Computed properties of TaSnPtS6 (Cm)

The starting structure is that of SnS2 (P-3m1), with 1/3 of the Sn replaced by Pt and 1/3 of the Sn replaced by Ta in one ordered arrangement.

r2SCAN+rVV10: meta-GGA DFT (our DFT code), gave the structure
HSE06: hybrid DFT (our DFT code), at the r2SCAN+rVV10 geometry
rVV10: plane-wave DFT (our DFT code), relaxed for itself

Computing times, on virtual CPUs of a shared AMD EPYC server
Method | k-points | One run
r2SCAN+rVV10 (our DFT code) | 9×6×9 | 92 s on 2 CPUs
r2SCAN+rVV10 (VASP) | 9×6×9 | not given
rVV10 (our DFT code) | 9×6×9 | 2.2 min on 1 CPU
r2SCAN (our DFT code) | 9×6×9 | 2 min on 1 CPU
HSE06 (our DFT code) | 9×6×9 | 95 s on 12 CPUs
HSEsol (our DFT code) | 9×6×9 | 73 s on 12 CPUs
One run is the wall time to compute the 9-atom cell from scratch, at fixed geometry with those k-points, plus any analysis of its bands, orbitals and charges, which differs between methods.

The formation energy's elemental references include the S8 molecule. HSE06 tends to make a metal's bands too wide and its moments too large, so a GGA is often nearer to measurement. The density of states is a broadened average over interpolated bands, and can be 20% or more from the value at the Fermi level itself. The k-mesh alone can make changes of about 3% in the density of states, so its trend here is hardly resolved.

Method | Formation energy (eV/atom) | Volume per atom (Å³) | Density of states at E_F (states/eV per atom)
r2SCAN+rVV10 | −0.725 | 21.03 | 0.40
HSE06 | n/a | n/a | 0.30
rVV10 | −0.654 | 21.67 | 0.38

It has no band gap in r2SCAN+rVV10, and the states at the Fermi level are mainly Ta d and S p. It has none in HSE06 or HSEsol either.

The crystal is monoclinic (Cm). Its primitive cell in JSON:
{"lattice_angstrom": [[0.0, 3.5365, 0.0], [-0.0482, 0.0, 5.6973], [9.3952, -1.7683, -0.078]], "species": ["S", "S", "S", "S", "S", "S", "Sn", "Ta", "Pt"], "fractional": [[0.453, 0.2421, 0.906], [0.8944, 0.752, 0.7888], [0.7669, 0.256, 0.5338], [0.2133, 0.7736, 0.4267], [0.1129, 0.2315, 0.2259], [0.5599, 0.7452, 0.1198], [0.3313, 0.0137, 0.6626], [0.0034, 0.9843, 0.0069], [0.6649, 0.0016, 0.3297]]}